Relaxed structures: Ge2SiN4

A uniaxial stress strained Ge2SiN4 along [001]. Positive strain is tensile. The atoms and the rest of the lattice relaxed, so that the only stress is the imposed one.

Ge2SiN4 (I-42d), relaxed in HSE06 (VASP):
{"group": "I-42d", "cell": {"a": 6.708, "c": 6.591}, "sites": [["Ge", "8d", 0.1341, 0.75, 0.125], ["N", "16e", 0.0245, 0.2114, 0.3498], ["Si", "4b", 0, 0, 0.5]]}

Ge2SiN4 (I-42d), -2% uniaxial strain along [001], relaxed in HSE06 (VASP):
{"group": "I-42d", "cell": {"a": 6.755, "c": 6.459}, "sites": [["Ge", "8d", 0.1358, 0.75, 0.125], ["N", "16e", 0.0253, 0.2115, 0.3506], ["Si", "4b", 0, 0, 0.5]]}

Ge2SiN4 (I-42d), -2% uniaxial strain along [001], relaxed in PBEsol (VASP):
{"group": "I-42d", "cell": {"a": 6.78, "c": 6.48}, "sites": [["Ge", "8d", 0.1358, 0.75, 0.125], ["N", "16e", 0.0247, 0.2122, 0.3514], ["Si", "4b", 0, 0, 0.5]]}

Ge2SiN4 (I-42d), -2% uniaxial strain along [001], relaxed in r2SCAN (VASP):
{"group": "I-42d", "cell": {"a": 6.775, "c": 6.478}, "sites": [["Ge", "8d", 0.1356, 0.75, 0.125], ["N", "16e", 0.0255, 0.211, 0.3508], ["Si", "4b", 0, 0, 0.5]]}

Ge2SiN4 (I-42d), -1% uniaxial strain along [001], relaxed in HSE06 (VASP):
{"group": "I-42d", "cell": {"a": 6.731, "c": 6.525}, "sites": [["Ge", "8d", 0.135, 0.75, 0.125], ["N", "16e", 0.0249, 0.2114, 0.3501], ["Si", "4b", 0, 0, 0.5]]}

Ge2SiN4 (I-42d), -1% uniaxial strain along [001], relaxed in PBEsol (VASP):
{"group": "I-42d", "cell": {"a": 6.755, "c": 6.546}, "sites": [["Ge", "8d", 0.1349, 0.75, 0.125], ["N", "16e", 0.0243, 0.2121, 0.3509], ["Si", "4b", 0, 0, 0.5]]}

Ge2SiN4 (I-42d), -1% uniaxial strain along [001], relaxed in r2SCAN (VASP):
{"group": "I-42d", "cell": {"a": 6.752, "c": 6.544}, "sites": [["Ge", "8d", 0.1348, 0.75, 0.125], ["N", "16e", 0.025, 0.2109, 0.3503], ["Si", "4b", 0, 0, 0.5]]}

Ge2SiN4 (I-42d), +1% uniaxial strain along [001], relaxed in HSE06 (VASP):
{"group": "I-42d", "cell": {"a": 6.684, "c": 6.657}, "sites": [["Ge", "8d", 0.1331, 0.75, 0.125], ["N", "16e", 0.024, 0.2114, 0.3494], ["Si", "4b", 0, 0, 0.5]]}

Ge2SiN4 (I-42d), +1% uniaxial strain along [001], relaxed in PBEsol (VASP):
{"group": "I-42d", "cell": {"a": 6.706, "c": 6.679}, "sites": [["Ge", "8d", 0.1328, 0.75, 0.125], ["N", "16e", 0.0235, 0.212, 0.3501], ["Si", "4b", 0, 0, 0.5]]}

Ge2SiN4 (I-42d), +1% uniaxial strain along [001], relaxed in r2SCAN (VASP):
{"group": "I-42d", "cell": {"a": 6.703, "c": 6.677}, "sites": [["Ge", "8d", 0.1328, 0.75, 0.125], ["N", "16e", 0.0241, 0.211, 0.3497], ["Si", "4b", 0, 0, 0.5]]}

Ge2SiN4 (I-42d), +2% uniaxial strain along [001], relaxed in HSE06 (VASP):
{"group": "I-42d", "cell": {"a": 6.66, "c": 6.723}, "sites": [["Ge", "8d", 0.1321, 0.75, 0.125], ["N", "16e", 0.0235, 0.2114, 0.3492], ["Si", "4b", 0, 0, 0.5]]}

Ge2SiN4 (I-42d), +2% uniaxial strain along [001], relaxed in PBEsol (VASP):
{"group": "I-42d", "cell": {"a": 6.682, "c": 6.745}, "sites": [["Ge", "8d", 0.1318, 0.75, 0.125], ["N", "16e", 0.023, 0.212, 0.3498], ["Si", "4b", 0, 0, 0.5]]}

Ge2SiN4 (I-42d), +2% uniaxial strain along [001], relaxed in r2SCAN (VASP):
{"group": "I-42d", "cell": {"a": 6.679, "c": 6.743}, "sites": [["Ge", "8d", 0.1318, 0.75, 0.125], ["N", "16e", 0.0236, 0.2111, 0.3495], ["Si", "4b", 0, 0, 0.5]]}

Ge2SiN4 (I-42d), +2% uniaxial strain along [001], other dimensions held, relaxed in HSE06 (VASP):
{"group": "I-42d", "cell": {"a": 6.708, "c": 6.723}, "sites": [["Ge", "8d", 0.1325, 0.75, 0.125], ["N", "16e", 0.0247, 0.2106, 0.3486], ["Si", "4b", 0, 0, 0.5]]}

Ge2SiN4 (I-42d), +2% uniaxial strain along [001], other dimensions held, relaxed in PBEsol (VASP):
{"group": "I-42d", "cell": {"a": 6.731, "c": 6.745}, "sites": [["Ge", "8d", 0.1322, 0.75, 0.125], ["N", "16e", 0.0243, 0.211, 0.3491], ["Si", "4b", 0, 0, 0.5]]}

Ge2SiN4 (I-42d), +2% uniaxial strain along [001], other dimensions held, relaxed in r2SCAN (VASP):
{"group": "I-42d", "cell": {"a": 6.728, "c": 6.743}, "sites": [["Ge", "8d", 0.1323, 0.75, 0.125], ["N", "16e", 0.0247, 0.2102, 0.3489], ["Si", "4b", 0, 0, 0.5]]}
